Relaxed structures: Ir3Sn7

In Ir3Sn7, one Ir atom in 12 was replaced by Fe, Ni or Pt. All runs used one cell of 40 atoms, in which the atoms and the lattice relaxed.

Ir3Sn7 (Im-3m), relaxed in r2SCAN+rVV10:
{"group": "Im-3m", "cell": {"a": 9.393}, "sites": [["Ir", "12e", 0, 0, 0.3423], ["Sn", "12d", 0, 0.25, 0.5], ["Sn", "16f", 0.1648, 0.1648, 0.1648]]}

Ir3Sn7 (Im-3m), relaxed in HSE06:
{"group": "Im-3m", "cell": {"a": 9.38}, "sites": [["Ir", "12e", 0, 0, 0.343], ["Sn", "12d", 0, 0.25, 0.5], ["Sn", "16f", 0.165, 0.165, 0.165]]}

Ir3Sn7 (Im-3m), relaxed in HSEsol:
{"group": "Im-3m", "cell": {"a": 9.307}, "sites": [["Ir", "12e", 0, 0, 0.3432], ["Sn", "12d", 0, 0.25, 0.5], ["Sn", "16f", 0.165, 0.165, 0.165]]}

Fe substituting for Ir in Ir3Sn7 (Im-3m), 1 in 12, relaxed in r2SCAN:
{"group": "P4mm", "cell": {"a": 9.418, "c": 9.388}, "sites": [["Fe", "1a", 0, 0, 0.6546], ["Ir", "1a", 0, 0, 0.3423], ["Ir", "1b", 0.5, 0.5, 0.158], ["Ir", "1b", 0.5, 0.5, 0.8426], ["Ir", "4e", 0, 0.3423, 0.9994], ["Ir", "4f", 0.1573, 0.5, 0.5002], ["Sn", "2c", 0, 0.5, 0.2512], ["Sn", "2c", 0, 0.5, 0.7498], ["Sn", "4d", 0.1603, 0.1603, 0.8298], ["Sn", "4d", 0.1642, 0.1642, 0.1633], ["Sn", "4d", 0.3349, 0.3349, 0.3359], ["Sn", "4d", 0.3352, 0.3352, 0.6653], ["Sn", "4e", 0, 0.2456, 0.5063], ["Sn", "4f", 0.2495, 0.5, 0]]}

Fe substituting for Ir in Ir3Sn7 (Im-3m), 1 in 12, relaxed in PBEsol:
{"group": "P4mm", "cell": {"a": 9.372, "c": 9.345}, "sites": [["Fe", "1a", 0, 0, 0.6542], ["Ir", "1a", 0, 0, 0.3431], ["Ir", "1b", 0.5, 0.5, 0.1573], ["Ir", "1b", 0.5, 0.5, 0.8435], ["Ir", "4e", 0, 0.3431, 0.9993], ["Ir", "4f", 0.1564, 0.5, 0.5002], ["Sn", "2c", 0, 0.5, 0.251], ["Sn", "2c", 0, 0.5, 0.7498], ["Sn", "4d", 0.1604, 0.1604, 0.8297], ["Sn", "4d", 0.1644, 0.1644, 0.1634], ["Sn", "4d", 0.3348, 0.3348, 0.3358], ["Sn", "4d", 0.3351, 0.3351, 0.6655], ["Sn", "4e", 0, 0.2457, 0.5061], ["Sn", "4f", 0.2496, 0.5, 0]]}

Fe substituting for Ir in Ir3Sn7 (Im-3m), 1 in 12, relaxed in r2SCAN+rVV10:
{"group": "P4mm", "cell": {"a": 9.381, "c": 9.351}, "sites": [["Fe", "1a", 0, 0, 0.6545], ["Ir", "1a", 0, 0, 0.3426], ["Ir", "1b", 0.5, 0.5, 0.1579], ["Ir", "1b", 0.5, 0.5, 0.8428], ["Ir", "4e", 0, 0.3425, 0.9994], ["Ir", "4f", 0.1571, 0.5, 0.5002], ["Sn", "2c", 0, 0.5, 0.2511], ["Sn", "2c", 0, 0.5, 0.7498], ["Sn", "4d", 0.1603, 0.1603, 0.8296], ["Sn", "4d", 0.1643, 0.1643, 0.1634], ["Sn", "4d", 0.3349, 0.3349, 0.3358], ["Sn", "4d", 0.3352, 0.3352, 0.6653], ["Sn", "4e", 0, 0.2457, 0.5063], ["Sn", "4f", 0.2495, 0.5, 0]]}

Fe substituting for Ir in Ir3Sn7 (Im-3m), 1 in 12, relaxed in HSE06:
{"group": "P4mm", "cell": {"a": 9.367, "c": 9.34}, "sites": [["Fe", "1a", 0, 0, 0.6532], ["Ir", "1a", 0, 0, 0.343], ["Ir", "1b", 0.5, 0.5, 0.1572], ["Ir", "1b", 0.5, 0.5, 0.8432], ["Ir", "4e", 0, 0.3431, 0.9993], ["Ir", "4f", 0.1566, 0.5, 0.5004], ["Sn", "2c", 0, 0.5, 0.2513], ["Sn", "2c", 0, 0.5, 0.7497], ["Sn", "4d", 0.1605, 0.1605, 0.8296], ["Sn", "4d", 0.1644, 0.1644, 0.1635], ["Sn", "4d", 0.3347, 0.3347, 0.3356], ["Sn", "4d", 0.335, 0.335, 0.6654], ["Sn", "4e", 0, 0.2454, 0.5066], ["Sn", "4f", 0.2495, 0.5, 0]]}

Fe substituting for Ir in Ir3Sn7 (Im-3m), 1 in 12, relaxed in HSEsol:
{"group": "P4mm", "cell": {"a": 9.294, "c": 9.267}, "sites": [["Fe", "1a", 0, 0, 0.6534], ["Ir", "1a", 0, 0, 0.3436], ["Ir", "1b", 0.5, 0.5, 0.1571], ["Ir", "1b", 0.5, 0.5, 0.8434], ["Ir", "4e", 0, 0.3432, 0.9992], ["Ir", "4f", 0.1563, 0.5, 0.5003], ["Sn", "2c", 0, 0.5, 0.2512], ["Sn", "2c", 0, 0.5, 0.7497], ["Sn", "4d", 0.1603, 0.1603, 0.8292], ["Sn", "4d", 0.1645, 0.1645, 0.1636], ["Sn", "4d", 0.3346, 0.3346, 0.3356], ["Sn", "4d", 0.3349, 0.3349, 0.6656], ["Sn", "4e", 0, 0.2454, 0.5066], ["Sn", "4f", 0.2495, 0.5, 0.9999]]}

Ni substituting for Ir in Ir3Sn7 (Im-3m), 1 in 12, relaxed in r2SCAN:
{"group": "P4mm", "cell": {"a": 9.447, "c": 9.395}, "sites": [["Ir", "1a", 0, 0, 0.3449], ["Ir", "1b", 0.5, 0.5, 0.1577], ["Ir", "1b", 0.5, 0.5, 0.8422], ["Ir", "4e", 0, 0.3418, 0], ["Ir", "4f", 0.1587, 0.5, 0.4996], ["Ni", "1a", 0, 0, 0.6623], ["Sn", "2c", 0, 0.5, 0.2507], ["Sn", "2c", 0, 0.5, 0.7496], ["Sn", "4d", 0.1629, 0.1629, 0.8324], ["Sn", "4d", 0.1644, 0.1644, 0.1648], ["Sn", "4d", 0.3351, 0.3351, 0.3352], ["Sn", "4d", 0.3353, 0.3353, 0.6638], ["Sn", "4e", 0, 0.2496, 0.5028], ["Sn", "4f", 0.2493, 0.5, 0.9995]]}

Ni substituting for Ir in Ir3Sn7 (Im-3m), 1 in 12, relaxed in PBEsol:
{"group": "P4mm", "cell": {"a": 9.4, "c": 9.35}, "sites": [["Ir", "1a", 0, 0, 0.3451], ["Ir", "1b", 0.5, 0.5, 0.157], ["Ir", "1b", 0.5, 0.5, 0.8435], ["Ir", "4e", 0, 0.3427, 0.9999], ["Ir", "4f", 0.1578, 0.5, 0.4996], ["Ni", "1a", 0, 0, 0.6603], ["Sn", "2c", 0, 0.5, 0.2507], ["Sn", "2c", 0, 0.5, 0.7495], ["Sn", "4d", 0.1629, 0.1629, 0.8322], ["Sn", "4d", 0.1646, 0.1646, 0.1648], ["Sn", "4d", 0.3349, 0.3349, 0.3351], ["Sn", "4d", 0.3352, 0.3352, 0.6641], ["Sn", "4e", 0, 0.249, 0.5031], ["Sn", "4f", 0.2493, 0.5, 0.9996]]}

Ni substituting for Ir in Ir3Sn7 (Im-3m), 1 in 12, relaxed in r2SCAN+rVV10:
{"group": "P4mm", "cell": {"a": 9.408, "c": 9.359}, "sites": [["Ir", "1a", 0, 0, 0.3453], ["Ir", "1b", 0.5, 0.5, 0.1576], ["Ir", "1b", 0.5, 0.5, 0.8424], ["Ir", "4e", 0, 0.3418, 0.9999], ["Ir", "4f", 0.1585, 0.5, 0.4997], ["Ni", "1a", 0, 0, 0.6616], ["Sn", "2c", 0, 0.5, 0.2506], ["Sn", "2c", 0, 0.5, 0.7497], ["Sn", "4d", 0.1629, 0.1629, 0.8322], ["Sn", "4d", 0.1644, 0.1644, 0.1649], ["Sn", "4d", 0.335, 0.335, 0.3351], ["Sn", "4d", 0.3352, 0.3352, 0.6639], ["Sn", "4e", 0, 0.2494, 0.503], ["Sn", "4f", 0.2494, 0.5, 0.9996]]}

Ni substituting for Ir in Ir3Sn7 (Im-3m), 1 in 12, relaxed in HSE06:
{"group": "P4mm", "cell": {"a": 9.398, "c": 9.351}, "sites": [["Ir", "1a", 0, 0, 0.3459], ["Ir", "1b", 0.5, 0.5, 0.1571], ["Ir", "1b", 0.5, 0.5, 0.8432], ["Ir", "4e", 0, 0.3427, 0.0001], ["Ir", "4f", 0.1579, 0.5, 0.4996], ["Ni", "1a", 0, 0, 0.661], ["Sn", "2c", 0, 0.5, 0.2506], ["Sn", "2c", 0, 0.5, 0.7497], ["Sn", "4d", 0.1633, 0.1633, 0.8324], ["Sn", "4d", 0.1647, 0.1647, 0.1651], ["Sn", "4d", 0.3349, 0.3349, 0.3349], ["Sn", "4d", 0.3351, 0.3351, 0.6641], ["Sn", "4e", 0, 0.2498, 0.5021], ["Sn", "4f", 0.2495, 0.5, 0.9996]]}

Ni substituting for Ir in Ir3Sn7 (Im-3m), 1 in 12, relaxed in HSEsol:
{"group": "P4mm", "cell": {"a": 9.319, "c": 9.281}, "sites": [["Ir", "1a", 0, 0, 0.3461], ["Ir", "1b", 0.5, 0.5, 0.1571], ["Ir", "1b", 0.5, 0.5, 0.8436], ["Ir", "4e", 0, 0.3426, 0], ["Ir", "4f", 0.1575, 0.5, 0.4997], ["Ni", "1a", 0, 0, 0.6599], ["Sn", "2c", 0, 0.5, 0.2505], ["Sn", "2c", 0, 0.5, 0.7498], ["Sn", "4d", 0.1631, 0.1631, 0.8322], ["Sn", "4d", 0.1648, 0.1648, 0.1651], ["Sn", "4d", 0.3348, 0.3348, 0.3349], ["Sn", "4d", 0.335, 0.335, 0.6643], ["Sn", "4e", 0, 0.2494, 0.5023], ["Sn", "4f", 0.2495, 0.5, 0.9997]]}

Pt substituting for Ir in Ir3Sn7 (Im-3m), 1 in 12, relaxed in r2SCAN:
{"group": "P4mm", "cell": {"a": 9.456, "c": 9.445}, "sites": [["Ir", "1a", 0, 0, 0.3416], ["Ir", "1b", 0.5, 0.5, 0.1577], ["Ir", "1b", 0.5, 0.5, 0.8416], ["Ir", "4e", 0, 0.3418, 0.0005], ["Ir", "4f", 0.1593, 0.5, 0.4995], ["Pt", "1a", 0, 0, 0.6648], ["Sn", "2c", 0, 0.5, 0.2499], ["Sn", "2c", 0, 0.5, 0.7495], ["Sn", "4d", 0.1647, 0.1647, 0.1656], ["Sn", "4d", 0.1671, 0.1671, 0.838], ["Sn", "4d", 0.3354, 0.3354, 0.6636], ["Sn", "4d", 0.3355, 0.3355, 0.3347], ["Sn", "4e", 0, 0.2522, 0.4972], ["Sn", "4f", 0.25, 0.5, 0.9997]]}

Pt substituting for Ir in Ir3Sn7 (Im-3m), 1 in 12, relaxed in PBEsol:
{"group": "P4mm", "cell": {"a": 9.411, "c": 9.401}, "sites": [["Ir", "1a", 0, 0, 0.3425], ["Ir", "1b", 0.5, 0.5, 0.157], ["Ir", "1b", 0.5, 0.5, 0.8428], ["Ir", "4e", 0, 0.3428, 0.0006], ["Ir", "4f", 0.1582, 0.5, 0.4995], ["Pt", "1a", 0, 0, 0.6627], ["Sn", "2c", 0, 0.5, 0.25], ["Sn", "2c", 0, 0.5, 0.7496], ["Sn", "4d", 0.1649, 0.1649, 0.1657], ["Sn", "4d", 0.1671, 0.1671, 0.8377], ["Sn", "4d", 0.3354, 0.3354, 0.3347], ["Sn", "4d", 0.3354, 0.3354, 0.6638], ["Sn", "4e", 0, 0.2519, 0.4973], ["Sn", "4f", 0.25, 0.5, 0.9998]]}

Pt substituting for Ir in Ir3Sn7 (Im-3m), 1 in 12, relaxed in r2SCAN+rVV10:
{"group": "P4mm", "cell": {"a": 9.416, "c": 9.41}, "sites": [["Ir", "1a", 0, 0, 0.342], ["Ir", "1b", 0.5, 0.5, 0.1575], ["Ir", "1b", 0.5, 0.5, 0.8418], ["Ir", "4e", 0, 0.3419, 0.0005], ["Ir", "4f", 0.1591, 0.5, 0.4995], ["Pt", "1a", 0, 0, 0.6643], ["Sn", "2c", 0, 0.5, 0.2499], ["Sn", "2c", 0, 0.5, 0.7496], ["Sn", "4d", 0.1647, 0.1647, 0.1656], ["Sn", "4d", 0.1671, 0.1671, 0.8379], ["Sn", "4d", 0.3353, 0.3353, 0.6637], ["Sn", "4d", 0.3354, 0.3354, 0.3347], ["Sn", "4e", 0, 0.2521, 0.4973], ["Sn", "4f", 0.25, 0.5, 0.9997]]}

Pt substituting for Ir in Ir3Sn7 (Im-3m), 1 in 12, relaxed in HSE06:
{"group": "P4mm", "cell": {"a": 9.404, "c": 9.402}, "sites": [["Ir", "1a", 0, 0, 0.3425], ["Ir", "1b", 0.5, 0.5, 0.1569], ["Ir", "1b", 0.5, 0.5, 0.8429], ["Ir", "4e", 0, 0.3425, 0.0006], ["Ir", "4f", 0.1585, 0.5, 0.4995], ["Pt", "1a", 0, 0, 0.6633], ["Sn", "2c", 0, 0.5, 0.2498], ["Sn", "2c", 0, 0.5, 0.7496], ["Sn", "4d", 0.1649, 0.1649, 0.1658], ["Sn", "4d", 0.1673, 0.1673, 0.8378], ["Sn", "4d", 0.3352, 0.3352, 0.6639], ["Sn", "4d", 0.3353, 0.3353, 0.3345], ["Sn", "4e", 0, 0.2522, 0.497], ["Sn", "4f", 0.25, 0.5, 0.9998]]}

Pt substituting for Ir in Ir3Sn7 (Im-3m), 1 in 12, relaxed in HSEsol:
{"group": "P4mm", "cell": {"a": 9.328, "c": 9.33}, "sites": [["Ir", "1a", 0, 0, 0.3431], ["Ir", "1b", 0.5, 0.5, 0.1568], ["Ir", "1b", 0.5, 0.5, 0.843], ["Ir", "4e", 0, 0.3425, 0.0005], ["Ir", "4f", 0.1581, 0.5, 0.4995], ["Pt", "1a", 0, 0, 0.6627], ["Sn", "2c", 0, 0.5, 0.2497], ["Sn", "2c", 0, 0.5, 0.7497], ["Sn", "4d", 0.1649, 0.1649, 0.1658], ["Sn", "4d", 0.1672, 0.1672, 0.8377], ["Sn", "4d", 0.3352, 0.3352, 0.664], ["Sn", "4d", 0.3352, 0.3352, 0.3344], ["Sn", "4e", 0, 0.2521, 0.4971], ["Sn", "4f", 0.25, 0.5, 0.9998]]}
